Relaxed structures: YPd2Al

Biaxial strain was applied to YPd2Al in the (0001) plane. Positive strain is tensile. The atoms and the rest of the lattice relaxed, so that the only stress is the imposed one.

YPd2Al (P63/mmc), relaxed in r2SCAN (our DFT code):
{"group": "P6_3/mmc", "cell": {"a": 4.348, "c": 9.142}, "sites": [["Al", "2a", 0, 0, 0], ["Pd", "4f", "1/3", "2/3", 0.5775], ["Y", "2c", "1/3", "2/3", 0.25]]}

YPd2Al (P63/mmc), relaxed in PBEsol (our DFT code):
{"group": "P6_3/mmc", "cell": {"a": 4.328, "c": 9.005}, "sites": [["Al", "2a", 0, 0, 0], ["Pd", "4f", "1/3", "2/3", 0.5787], ["Y", "2c", "1/3", "2/3", 0.25]]}

YPd2Al (P63/mmc), relaxed in BLYP (VASP):
{"group": "P6_3/mmc", "cell": {"a": 4.425, "c": 9.383}, "sites": [["Al", "2a", 0, 0, 0], ["Pd", "4f", "1/3", "2/3", 0.5797], ["Y", "2c", "1/3", "2/3", 0.25]]}

YPd2Al (P63/mmc), relaxed in r2SCAN+D3(BJ) (our DFT code):
{"group": "P6_3/mmc", "cell": {"a": 4.327, "c": 9.068}, "sites": [["Al", "2a", 0, 0, 0], ["Pd", "4f", "1/3", "2/3", 0.5785], ["Y", "2c", "1/3", "2/3", 0.25]]}

YPd2Al (P63/mmc), relaxed in r2SCAN-L (VASP):
{"group": "P6_3/mmc", "cell": {"a": 4.364, "c": 9.142}, "sites": [["Al", "2a", 0, 0, 0], ["Pd", "4f", "1/3", "2/3", 0.5783], ["Y", "2c", "1/3", "2/3", 0.25]]}

YPd2Al (P63/mmc), relaxed in HSE06 (our DFT code):
{"group": "P6_3/mmc", "cell": {"a": 4.355, "c": 9.141}, "sites": [["Al", "2a", 0, 0, 0], ["Pd", "4f", "1/3", "2/3", 0.5772], ["Y", "2c", "1/3", "2/3", 0.25]]}

YPd2Al (P63/mmc), -1% biaxial strain in the (0001) plane, relaxed in r2SCAN (our DFT code):
{"group": "P6_3/mmc", "cell": {"a": 4.306, "c": 9.242}, "sites": [["Al", "2a", 0, 0, 0], ["Pd", "4f", "1/3", "2/3", 0.5784], ["Y", "2c", "1/3", "2/3", 0.25]]}

YPd2Al (P63/mmc), -1% biaxial strain in the (0001) plane, relaxed in PBEsol (our DFT code):
{"group": "P6_3/mmc", "cell": {"a": 4.285, "c": 9.099}, "sites": [["Al", "2a", 0, 0, 0], ["Pd", "4f", "1/3", "2/3", 0.5794], ["Y", "2c", "1/3", "2/3", 0.25]]}

YPd2Al (P63/mmc), -1% biaxial strain in the (0001) plane, relaxed in BLYP (VASP):
{"group": "P6_3/mmc", "cell": {"a": 4.381, "c": 9.495}, "sites": [["Al", "2a", 0, 0, 0], ["Pd", "4f", "1/3", "2/3", 0.5807], ["Y", "2c", "1/3", "2/3", 0.25]]}

YPd2Al (P63/mmc), -1% biaxial strain in the (0001) plane, relaxed in r2SCAN+D3(BJ) (our DFT code):
{"group": "P6_3/mmc", "cell": {"a": 4.284, "c": 9.168}, "sites": [["Al", "2a", 0, 0, 0], ["Pd", "4f", "1/3", "2/3", 0.5793], ["Y", "2c", "1/3", "2/3", 0.25]]}

YPd2Al (P63/mmc), -1% biaxial strain in the (0001) plane, relaxed in r2SCAN-L (VASP):
{"group": "P6_3/mmc", "cell": {"a": 4.32, "c": 9.243}, "sites": [["Al", "2a", 0, 0, 0], ["Pd", "4f", "1/3", "2/3", 0.579], ["Y", "2c", "1/3", "2/3", 0.25]]}

YPd2Al (P63/mmc), -1% biaxial strain in the (0001) plane, relaxed in HSE06 (our DFT code):
{"group": "P6_3/mmc", "cell": {"a": 4.312, "c": 9.234}, "sites": [["Al", "2a", 0, 0, 0], ["Pd", "4f", "1/3", "2/3", 0.5781], ["Y", "2c", "1/3", "2/3", 0.25]]}

YPd2Al (P63/mmc), +1% biaxial strain in the (0001) plane, relaxed in r2SCAN (our DFT code):
{"group": "P6_3/mmc", "cell": {"a": 4.392, "c": 9.048}, "sites": [["Al", "2a", 0, 0, 0], ["Pd", "4f", "1/3", "2/3", 0.5767], ["Y", "2c", "1/3", "2/3", 0.25]]}

YPd2Al (P63/mmc), +1% biaxial strain in the (0001) plane, relaxed in PBEsol (our DFT code):
{"group": "P6_3/mmc", "cell": {"a": 4.371, "c": 8.92}, "sites": [["Al", "2a", 0, 0, 0], ["Pd", "4f", "1/3", "2/3", 0.578], ["Y", "2c", "1/3", "2/3", 0.25]]}

YPd2Al (P63/mmc), +1% biaxial strain in the (0001) plane, relaxed in BLYP (VASP):
{"group": "P6_3/mmc", "cell": {"a": 4.469, "c": 9.285}, "sites": [["Al", "2a", 0, 0, 0], ["Pd", "4f", "1/3", "2/3", 0.5789], ["Y", "2c", "1/3", "2/3", 0.25]]}

YPd2Al (P63/mmc), +1% biaxial strain in the (0001) plane, relaxed in r2SCAN+D3(BJ) (our DFT code):
{"group": "P6_3/mmc", "cell": {"a": 4.371, "c": 8.979}, "sites": [["Al", "2a", 0, 0, 0], ["Pd", "4f", "1/3", "2/3", 0.5777], ["Y", "2c", "1/3", "2/3", 0.25]]}

YPd2Al (P63/mmc), +1% biaxial strain in the (0001) plane, relaxed in r2SCAN-L (VASP):
{"group": "P6_3/mmc", "cell": {"a": 4.408, "c": 9.051}, "sites": [["Al", "2a", 0, 0, 0], ["Pd", "4f", "1/3", "2/3", 0.5776], ["Y", "2c", "1/3", "2/3", 0.25]]}

YPd2Al (P63/mmc), +1% biaxial strain in the (0001) plane, relaxed in HSE06 (our DFT code):
{"group": "P6_3/mmc", "cell": {"a": 4.399, "c": 9.048}, "sites": [["Al", "2a", 0, 0, 0], ["Pd", "4f", "1/3", "2/3", 0.5761], ["Y", "2c", "1/3", "2/3", 0.25]]}

YPd2Al (P63/mmc), +2% biaxial strain in the (0001) plane, relaxed in r2SCAN (our DFT code):
{"group": "P6_3/mmc", "cell": {"a": 4.436, "c": 8.965}, "sites": [["Al", "2a", 0, 0, 0], ["Pd", "4f", "1/3", "2/3", 0.5762], ["Y", "2c", "1/3", "2/3", 0.25]]}

YPd2Al (P63/mmc), +2% biaxial strain in the (0001) plane, relaxed in PBEsol (our DFT code):
{"group": "P6_3/mmc", "cell": {"a": 4.415, "c": 8.842}, "sites": [["Al", "2a", 0, 0, 0], ["Pd", "4f", "1/3", "2/3", 0.5775], ["Y", "2c", "1/3", "2/3", 0.25]]}

YPd2Al (P63/mmc), +2% biaxial strain in the (0001) plane, relaxed in BLYP (VASP):
{"group": "P6_3/mmc", "cell": {"a": 4.513, "c": 9.197}, "sites": [["Al", "2a", 0, 0, 0], ["Pd", "4f", "1/3", "2/3", 0.5782], ["Y", "2c", "1/3", "2/3", 0.25]]}

YPd2Al (P63/mmc), +2% biaxial strain in the (0001) plane, relaxed in r2SCAN+D3(BJ) (our DFT code):
{"group": "P6_3/mmc", "cell": {"a": 4.414, "c": 8.897}, "sites": [["Al", "2a", 0, 0, 0], ["Pd", "4f", "1/3", "2/3", 0.5771], ["Y", "2c", "1/3", "2/3", 0.25]]}

YPd2Al (P63/mmc), +2% biaxial strain in the (0001) plane, relaxed in r2SCAN-L (VASP):
{"group": "P6_3/mmc", "cell": {"a": 4.451, "c": 8.967}, "sites": [["Al", "2a", 0, 0, 0], ["Pd", "4f", "1/3", "2/3", 0.5771], ["Y", "2c", "1/3", "2/3", 0.25]]}

YPd2Al (P63/mmc), +2% biaxial strain in the (0001) plane, relaxed in HSE06 (our DFT code):
{"group": "P6_3/mmc", "cell": {"a": 4.442, "c": 8.964}, "sites": [["Al", "2a", 0, 0, 0], ["Pd", "4f", "1/3", "2/3", 0.5754], ["Y", "2c", "1/3", "2/3", 0.25]]}

YPd2Al (P63/mmc), +2% biaxial strain in the (0001) plane, other dimensions held, relaxed in r2SCAN (our DFT code):
{"group": "P6_3/mmc", "cell": {"a": 4.436, "c": 9.14}, "sites": [["Al", "2a", 0, 0, 0], ["Pd", "4f", "1/3", "2/3", 0.5749], ["Y", "2c", "1/3", "2/3", 0.25]]}

YPd2Al (P63/mmc), +2% biaxial strain in the (0001) plane, other dimensions held, relaxed in PBEsol (our DFT code):
{"group": "P6_3/mmc", "cell": {"a": 4.415, "c": 9.005}, "sites": [["Al", "2a", 0, 0, 0], ["Pd", "4f", "1/3", "2/3", 0.5763], ["Y", "2c", "1/3", "2/3", 0.25]]}

YPd2Al (P63/mmc), +2% biaxial strain in the (0001) plane, other dimensions held, relaxed in BLYP (VASP):
{"group": "P6_3/mmc", "cell": {"a": 4.513, "c": 9.386}, "sites": [["Al", "2a", 0, 0, 0], ["Pd", "4f", "1/3", "2/3", 0.5774], ["Y", "2c", "1/3", "2/3", 0.25]]}

YPd2Al (P63/mmc), +2% biaxial strain in the (0001) plane, other dimensions held, relaxed in r2SCAN+D3(BJ) (our DFT code):
{"group": "P6_3/mmc", "cell": {"a": 4.414, "c": 9.069}, "sites": [["Al", "2a", 0, 0, 0], ["Pd", "4f", "1/3", "2/3", 0.5761], ["Y", "2c", "1/3", "2/3", 0.25]]}

YPd2Al (P63/mmc), +2% biaxial strain in the (0001) plane, other dimensions held, relaxed in r2SCAN-L (VASP):
{"group": "P6_3/mmc", "cell": {"a": 4.451, "c": 9.142}, "sites": [["Al", "2a", 0, 0, 0], ["Pd", "4f", "1/3", "2/3", 0.576], ["Y", "2c", "1/3", "2/3", 0.25]]}

YPd2Al (P63/mmc), +2% biaxial strain in the (0001) plane, other dimensions held, relaxed in HSE06 (our DFT code):
{"group": "P6_3/mmc", "cell": {"a": 4.442, "c": 9.14}, "sites": [["Al", "2a", 0, 0, 0], ["Pd", "4f", "1/3", "2/3", 0.5742], ["Y", "2c", "1/3", "2/3", 0.25]]}
